Relaxed structures: Ti3In

In Ti3In, a fraction x of the In atoms was replaced by Bi. Every composition used one cell of 8 atoms with 2 of these sites, and the atoms and the lattice relaxed.

Ti3In (P63/mmc), relaxed in MS-PBEl (VASP):
{"group": "P6_3/mmc", "cell": {"a": 5.909, "c": 4.783}, "sites": [["In", "2d", "1/3", "2/3", 0.75], ["Ti", "6h", 0.1649, 0.3298, 0.25]]}

Ti6InBi (P-6m2), relaxed in PBEsol (our DFT code):
{"group": "P-6m2", "cell": {"a": 5.88, "c": 4.744}, "sites": [["Bi", "1b", 0, 0, 0.5], ["In", "1c", "1/3", "2/3", 0], ["Ti", "3j", 0.3437, 0.1718, 0], ["Ti", "3k", 0.5044, 0.0088, 0.5]]}

Ti6InBi (P-6m2), relaxed in MS-PBEl (VASP):
{"group": "P-6m2", "cell": {"a": 5.937, "c": 4.807}, "sites": [["Bi", "1b", 0, 0, 0.5], ["In", "1c", "1/3", "2/3", 0], ["Ti", "3j", 0.3426, 0.1713, 0], ["Ti", "3k", 0.5039, 0.0077, 0.5]]}

Ti6InBi (P-6m2), relaxed in HSE03 (our DFT code):
{"group": "P-6m2", "cell": {"a": 5.911, "c": 4.785}, "sites": [["Bi", "1b", 0, 0, 0.5], ["In", "1c", "1/3", "2/3", 0], ["Ti", "3j", 0.3416, 0.1708, 0], ["Ti", "3k", 0.5036, 0.0071, 0.5]]}

Ti6InBi (P-6m2), relaxed in HSE06 (our DFT code):
{"group": "P-6m2", "cell": {"a": 5.904, "c": 4.78}, "sites": [["Bi", "1b", 0, 0, 0.5], ["In", "1c", "1/3", "2/3", 0], ["Ti", "3j", 0.3408, 0.1704, 0], ["Ti", "3k", 0.5032, 0.0064, 0.5]]}

Ti3Bi (P63/mmc), unstable to distortion according to a learned potential, relaxed in HSE06 (our DFT code):
{"group": "P6_3/mmc", "cell": {"a": 5.904, "c": 4.837}, "sites": [["Bi", "2d", "1/3", "2/3", 0.75], ["Ti", "6h", 0.1602, 0.3205, 0.25]]}
